Crystal record: InAuNiSn (C2/m)

The starting structure is that of NiAuSn2 (P-3m1), with 1/2 of the Sn replaced by In in one ordered arrangement.

Method
Our DFT code relaxed the cell in r2SCAN, with our DFT code's soft PAW datasets, plane waves to 500 eV, Gaussian smearing of 0.1 eV. That geometry also served for the hybrid HSE06 (our DFT code). A copy was also relaxed with PBEsol (our DFT code).

Computing times, on virtual CPUs of a shared AMD EPYC server
Method | k-points | One run
r2SCAN (our DFT code) | 10×10×10 | 3.2 min on 2 CPUs
r2SCAN (VASP) | 10×10×10 | not given
PBEsol (our DFT code) | 10×10×10 | 2.7 min on 4 CPUs
r2SCAN+rVV10 (our DFT code) | 10×10×10 | 97 s on 2 CPUs
HSE06 (our DFT code) | 10×10×10 | 2.8 min on 16 CPUs
HSEsol (our DFT code) | 10×10×10 | 2.8 min on 16 CPUs
One run is the wall time to compute the 8-atom cell from scratch, at fixed geometry with those k-points, plus any analysis of its bands, orbitals and charges, which differs between methods.

The properties listed below are for a state with no moment on Ni. HSE06 tends to make a metal's bands too wide and its moments too large, so a GGA is often nearer to measurement. The density of states is a broadened average over interpolated bands, and can be 20% or more from the value at the Fermi level itself.

Structure
The crystal is monoclinic (C2/m). Its primitive cell in POSCAR format:
InAuNiSn
1.0
0 4.1667 0
2.338 -2.0834 5.891
6.35 -2.0834 -0.0637
Ni In Sn Au
2 2 2 2
Direct
0 0 0
0.5 0.5 0.5
0.6122 0.9471 0.2774
0.3878 0.0529 0.7226
0.099 0.4322 0.7657
0.901 0.5678 0.2343
0.2505 0.2588 0.2421
0.7495 0.7412 0.7579

Properties
Formation energy (eV/atom): r2SCAN gives −0.217, PBEsol gives −0.239
Volume per atom (Å³): r2SCAN gives 19.56, PBEsol gives 19.22
Bulk modulus (GPa): PBEsol gives 109
Density of states at E_F (states/eV per atom): r2SCAN gives 0.46, HSE06 gives 0.38, PBEsol gives 0.47
Shear modulus (GPa): PBEsol gives 35
Debye temperature from elasticity (K): PBEsol gives 229

It has no band gap in r2SCAN. It has none in HSE06 or HSEsol either.

Stability
At 0 K, PBEsol finds no imaginary vibration at the zone centre.